NbZr3Si4 (Pmmm)

This crystal was derived from NbTi3Si4 (Pmm2; itself made from TiSi by substitution) by replacing Ti by Zr.

Method
The geometry is from PBE (VASP, 450 eV cutoff) under symmetry constraints. Single-point runs followed with SCAN (VASP). Values from the machine-learned potential PET-OMat-S follow a separate relaxation.

Computing times, on virtual CPUs of a shared server
Method | k-points | One run
PBE (VASP) | 11×9×5 | 5.9 min on 1 CPU
SCAN (VASP) | 11×9×5 | 7.7 min on 4 CPUs
PET-OMat-S | n/a | under 1 s on 1 CPU
One run is the wall time to compute the 8-atom cell from scratch, at fixed geometry with those k-points, plus any analysis of its bands, orbitals and charges, which differs between methods.

A machine-learned potential finds that this structure, once disturbed, distorts and gains at least 350 meV per atom. The density of states is a broadened average over interpolated bands, and can be 20% or more from the value at the Fermi level itself.

Structure
The crystal is orthorhombic (Pmmm). Its primitive cell in JSON:
{"lattice_angstrom": [[-3.8393, 0.0, 0.0], [0.0, 0.0, 4.8056], [0.0, 7.6278, 0.0]], "species": ["Si", "Si", "Si", "Si", "Zr", "Zr", "Zr", "Nb"], "fractional": [[0.0, 0.5508, 0.7474], [0.0, 0.5508, 0.2526], [0.5, 0.0508, 0.2567], [0.5, 0.0508, 0.7433], [0.5, 0.5508, 0.5], [0.5, 0.5508, 0.0], [0.0, 0.0508, 0.0], [0.0, 0.0508, 0.5]]}

Properties
Property | Method and value
Formation energy (eV/atom) | PBE gives −0.495, PET-OMat-S gives −0.495
Volume per atom (Å³) | PBE gives 17.59, PET-OMat-S gives 17.61
Density of states at E_F (states/eV per atom) | PBE gives 0.52, SCAN gives 0.45

It has no band gap in PBE, and the states at the Fermi level are mainly Zr d and Nb d.

Stability
At 0 K, PET-OMat-S finds it unstable against strain.